Trigonal NaAuICl from first principles

This crystal was modelled from KAuCl2 (R-3m) by replacing 50% of the Cl by I in an ordered pattern, then replacing K by Na.

We optimised the atoms and lattice with plane-wave PBEsol in our DFT code, keeping the symmetry. We then ran G0W0@HSE06 (VASP) on the result. For comparison we relaxed it with the machine-learned potential SevenNet-0 and r2SCAN (our DFT code).

Computing times, on virtual CPUs of a shared AMD EPYC server
Method | k-points | One run
PBEsol (our DFT code) | 7×7×7 | 31 s on 1 CPU
r2SCAN (our DFT code) | 7×7×7 | 33 s on 1 CPU
HSE06 (VASP) | 4×4×4 | not given
DD-RSH-CAM (VASP) | 4×4×4 | not given
G0W0@HSE06 (VASP) | 3×3×3 | not given
evGW@r2SCAN (VASP) | 3×3×3 | not given
G0W0+BSE (VASP) | 5×5×5 | not given
SevenNet-0 | n/a | under 1 s on 1 CPU
One run is the wall time to compute the 4-atom cell from scratch, at fixed geometry with those k-points, plus any analysis of its bands, orbitals and charges, which differs between methods. One run of DD-RSH-CAM (VASP) leaves out the run for its permittivity. The time of a method with +BSE in its name includes its semilocal bands and screening, but not the run whose gap it borrows.

The G0W0@HSE06 gap is rough, as its basis and k-mesh aren't fully converged. Spin-orbit coupling is left out of the properties listed below, though the crystal holds I. The formation energy's elemental references include the I2 molecule.

Band gap (eV): PBEsol gives 2.43, G0W0@HSE06 gives 5.28, r2SCAN gives 2.72
Formation energy (eV/atom): PBEsol gives −0.826, SevenNet-0 gives −0.945, r2SCAN gives −0.984
Volume per atom (Å³): PBEsol gives 34.23, SevenNet-0 gives 38.02, r2SCAN gives 34.11
Mean static permittivity: PBEsol gives 4.8, r2SCAN gives 4.5
Harmonic-mean electron mass (m_e): PBEsol gives 0.454, r2SCAN gives 0.467
Harmonic-mean hole mass (m_e): PBEsol gives 1.17, r2SCAN gives 1.17

In PBEsol the gap is indirect; the valence edge is mainly I p. evGW@r2SCAN tends to overestimate gaps. The self-consistent evGW@r2SCAN in the program VASP gives a band gap of 5.71 eV. Excitons were added by the Bethe-Salpeter equation (G0W0+BSE, in VASP), on r2SCAN bands moved rigidly to the gap of G0W0@HSE06. In tests, such excitons' binding energies lay 10 to 90% above those of published calculations. The ions are held still. In a polar crystal their screening weakens the real binding, at times severalfold if it is well under 1 eV. The equation's k-mesh and limited bands can put its refractive index 5% off, or 10% near the absorption edge. Too narrow a borrowed gap puts the excitons too low by as much, and an index too high. In G0W0+BSE, the lowest direct exciton's binding energy is 1.16 eV and the mean refractive index at 589 nm is 1.84. The binding energy counts from the smallest direct gap, and that exciton is dark or weak.

At 0 K, PBEsol finds almost no stiffness against one strain, though optPBE-vdW in the program VASP finds no imaginary vibration at the zone centre.

The crystal is trigonal, R3m (No. 160, hexagonal axes), with a = 4.535 Å, c = 23.059 Å. Its sites are I 3a (0, 0, 0.3987); Cl 3a (0, 0, 0.6068); Na 3a (0, 0, 0.9868); Au 3a (0, 0, 0.5077). Na has 3 Cl at 2.83 and 3 I at 3.18 Å.